Relaxed structures: GaAlN2

Films of GaAlN2 with (100) faces were cut to different thicknesses. Each has the bulk's composition, and bare surfaces. Indices refer to the conventional cell of the ordered crystal (Pca21). On the hexagonal axes of the simpler crystal in which Al and Ga aren't told apart, (100) is of the type {10-10}. The in-plane lattice was held at the bulk's, and all atoms relaxed.

GaAlN2 (Pca21), relaxed in r2SCAN (VASP):
{"group": "Pca2_1", "cell": {"a": 5.447, "b": 6.291, "c": 5.091}, "sites": [["Al", "4a", 0.0851, 0.1216, 0.4998], ["Ga", "4a", 0.0815, 0.6286, 0.499], ["N", "4a", 0.0776, 0.6317, 0.1148], ["N", "4a", 0.0891, 0.1175, 0.1265]]}

GaAlN2 (Pca21), relaxed in PBEsol (VASP):
{"group": "Pca2_1", "cell": {"a": 5.448, "b": 6.289, "c": 5.094}, "sites": [["Al", "4a", 0.0849, 0.122, 0.4998], ["Ga", "4a", 0.0818, 0.628, 0.4987], ["N", "4a", 0.0785, 0.6307, 0.1156], ["N", "4a", 0.0883, 0.1186, 0.1259]]}

The (100) surface of GaAlN2 (Pca21), 5.4 Å film, relaxed in r2SCAN (VASP):
16
Lattice="6.2907 0 0 0 5.0908 0 0 0 16.6856" pbc="T T F"
N 2.313 1.919 6.566
N 5.555 1.853 6.571
Ga 2.346 0.12 6.834
Al 5.516 0.112 6.852
Ga 3.945 2.534 7.199
Al 0.775 2.533 7.297
N 3.96 4.441 7.357
N 0.753 4.408 7.455
N 0.753 1.862 9.231
N 3.96 1.896 9.328
Al 0.775 5.079 9.388
Ga 3.945 5.079 9.487
Al 5.516 2.657 9.834
Ga 2.346 2.665 9.852
N 5.555 4.399 10.115
N 2.313 4.464 10.12

The (100) surface of GaAlN2 (Pca21), 5.4 Å film, relaxed in PBEsol (VASP):
16
Lattice="6.2894 0 0 0 5.0935 0 0 0 16.6856" pbc="T T F"
N 2.319 1.916 6.552
N 5.548 1.861 6.567
Ga 2.347 0.124 6.84
Al 5.512 0.114 6.864
Ga 3.941 2.535 7.202
Al 0.779 2.532 7.298
N 3.951 4.437 7.366
N 0.761 4.41 7.454
N 0.761 1.864 9.231
N 3.951 1.89 9.32
Al 0.779 5.079 9.388
Ga 3.941 5.082 9.483
Ga 2.347 2.671 9.845
Al 5.512 2.66 9.822
N 5.548 4.408 10.119
N 2.319 4.463 10.134

The (100) surface of GaAlN2 (Pca21), 8.2 Å film, relaxed in r2SCAN (VASP):
24
Lattice="6.2907 0 0 0 5.0908 0 0 0 19.4095" pbc="T T F"
N 2.315 1.939 6.576
N 5.552 1.868 6.559
Ga 2.34 0.14 6.801
Al 5.518 0.123 6.796
Ga 3.951 2.511 7.306
Al 0.766 2.517 7.358
N 3.963 4.456 7.38
N 0.745 4.415 7.46
N 0.743 1.888 9.225
N 3.971 1.942 9.278
Al 0.77 5.084 9.301
Ga 3.948 5.087 9.322
Ga 2.343 2.541 10.088
Al 5.521 2.539 10.109
N 2.32 4.487 10.131
N 5.548 4.434 10.185
N 5.546 1.869 11.949
N 2.327 1.91 12.029
Ga 2.34 5.056 12.103
Al 5.524 5.063 12.052
Al 0.772 2.668 12.613
Ga 3.951 2.686 12.609
N 3.976 4.485 12.833
N 0.739 4.413 12.851

The (100) surface of GaAlN2 (Pca21), 8.2 Å film, relaxed in PBEsol (VASP):
24
Lattice="6.2894 0 0 0 5.0935 0 0 0 19.4095" pbc="T T F"
N 2.32 1.937 6.568
N 5.545 1.877 6.553
Ga 2.341 0.144 6.809
Al 5.515 0.125 6.801
Ga 3.948 2.512 7.306
Al 0.77 2.517 7.359
N 3.956 4.452 7.385
N 0.752 4.417 7.458
N 0.749 1.892 9.228
N 3.963 1.938 9.272
Al 0.773 5.086 9.302
Ga 3.945 5.09 9.321
Ga 2.345 2.544 10.089
Al 5.516 2.54 10.108
N 2.326 4.485 10.137
N 5.54 4.439 10.182
N 2.334 1.905 12.025
N 5.538 1.87 11.952
Ga 2.341 5.059 12.103
Al 5.52 5.063 12.051
Al 0.774 2.672 12.609
Ga 3.948 2.691 12.6
N 3.969 4.484 12.842
N 0.744 4.424 12.857

The (100) surface of GaAlN2 (Pca21), 10.9 Å film, relaxed in r2SCAN (VASP):
32
Lattice="6.2907 0 0 0 5.0908 0 0 0 22.1334" pbc="T T F"
N 2.316 1.945 6.577
N 5.551 1.872 6.556
Ga 2.341 0.145 6.794
Al 5.519 0.127 6.788
Ga 3.953 2.51 7.32
Al 0.766 2.517 7.366
N 3.965 4.46 7.385
N 0.745 4.418 7.46
N 0.741 1.895 9.223
Al 0.768 0.004 9.285
Ga 3.952 0.009 9.307
N 3.973 1.951 9.28
Ga 2.341 2.531 10.124
Al 5.524 2.53 10.146
N 2.319 4.491 10.128
N 5.552 4.434 10.19
N 5.552 1.889 11.943
N 2.319 1.945 12.005
Ga 2.341 5.077 12.009
Al 5.524 5.076 11.987
Al 0.768 2.55 12.848
Ga 3.952 2.554 12.827
N 0.741 4.44 12.91
N 3.973 4.496 12.853
N 0.745 1.873 14.674
N 3.965 1.915 14.749
Al 0.766 5.062 14.767
Ga 3.953 5.055 14.814
Ga 2.341 2.691 15.339
Al 5.519 2.672 15.345
N 5.551 4.418 15.578
N 2.316 4.49 15.556

The (100) surface of GaAlN2 (Pca21), 10.9 Å film, relaxed in PBEsol (VASP):
32
Lattice="6.2894 0 0 0 5.0935 0 0 0 22.1334" pbc="T T F"
N 2.322 1.942 6.569
N 5.545 1.881 6.55
Ga 2.342 0.149 6.803
Al 5.516 0.129 6.791
Ga 3.95 2.511 7.321
Al 0.769 2.516 7.367
N 3.957 4.456 7.389
N 0.752 4.42 7.456
N 0.747 1.9 9.228
Al 0.77 0.005 9.286
Ga 3.949 0.01 9.305
N 3.966 1.948 9.275
Ga 2.343 2.533 10.127
Al 5.519 2.531 10.145
N 2.325 4.488 10.133
N 5.543 4.439 10.186
N 5.543 1.892 11.947
N 2.325 1.941 12.001
Ga 2.343 5.08 12.007
Al 5.519 5.078 11.988
Al 0.77 2.552 12.847
Ga 3.949 2.557 12.829
N 0.747 4.447 12.906
N 3.966 4.495 12.859
N 0.752 1.874 14.677
N 3.957 1.909 14.745
Al 0.769 5.062 14.766
Ga 3.95 5.058 14.812
Ga 2.342 2.696 15.33
Al 5.516 2.676 15.342
N 5.545 4.428 15.583
N 2.322 4.489 15.564

The (100) surface of GaAlN2 (Pca21), 13.6 Å film, relaxed in r2SCAN (VASP):
40
Lattice="6.2907 0 0 0 5.0908 0 0 0 24.8573" pbc="T T F"
N 2.315 1.947 6.577
N 5.55 1.874 6.557
Ga 2.339 0.148 6.789
Al 5.518 0.129 6.788
Ga 3.952 2.511 7.323
Al 0.765 2.518 7.368
N 3.963 4.462 7.385
N 0.745 4.42 7.46
N 0.74 1.897 9.223
Al 0.767 0.008 9.283
Ga 3.95 0.013 9.303
N 3.972 1.954 9.281
Ga 2.339 2.531 10.132
N 2.317 4.493 10.131
Al 5.523 2.529 10.152
N 5.55 4.436 10.189
N 5.553 1.893 11.943
N 2.317 1.952 12.007
Ga 2.337 5.088 11.998
Al 5.525 5.085 11.974
Al 0.766 2.54 12.883
Ga 3.954 2.543 12.86
N 0.738 4.438 12.914
N 3.974 4.497 12.85
N 0.741 1.891 14.668
N 3.974 1.948 14.727
Al 0.768 5.075 14.705
Ga 3.952 5.077 14.725
Ga 2.34 2.558 15.554
Al 5.524 2.553 15.575
N 5.55 4.443 15.634
N 2.319 4.5 15.576
N 5.546 1.875 17.398
N 2.328 1.917 17.473
Ga 2.339 5.057 17.534
Al 5.526 5.063 17.489
Al 0.773 2.674 18.069
Ga 3.952 2.693 18.068
N 0.741 4.42 18.3
N 3.976 4.493 18.28

The (100) surface of GaAlN2 (Pca21), 13.6 Å film, relaxed in PBEsol (VASP):
40
Lattice="6.2894 0 0 0 5.0935 0 0 0 24.8573" pbc="T T F"
N 5.544 1.884 6.549
N 2.321 1.945 6.568
Al 5.515 0.131 6.79
Ga 2.342 0.152 6.801
Ga 3.949 2.513 7.322
Al 0.768 2.517 7.368
N 3.957 4.458 7.389
N 0.752 4.423 7.456
N 0.747 1.903 9.226
Al 0.77 0.008 9.283
Ga 3.948 0.014 9.302
N 3.965 1.951 9.275
Ga 2.342 2.532 10.134
N 2.324 4.49 10.135
Al 5.519 2.53 10.151
N 5.543 4.44 10.186
N 5.544 1.897 11.948
N 2.323 1.948 12.002
Ga 2.34 5.092 11.995
Al 5.521 5.088 11.976
Al 0.768 2.541 12.881
Ga 3.949 2.546 12.863
N 0.745 4.444 12.91
N 3.967 4.495 12.855
N 0.747 1.894 14.672
N 3.965 1.943 14.723
Al 0.77 5.077 14.706
Ga 3.947 5.079 14.724
Ga 2.341 2.561 15.555
Al 5.52 2.555 15.574
N 5.542 4.449 15.631
N 2.324 4.498 15.582
N 5.537 1.876 17.402
N 2.333 1.911 17.468
Ga 2.34 5.059 17.535
Al 5.521 5.064 17.489
Al 0.774 2.678 18.067
Ga 3.948 2.699 18.056
N 0.745 4.431 18.308
N 3.968 4.492 18.289
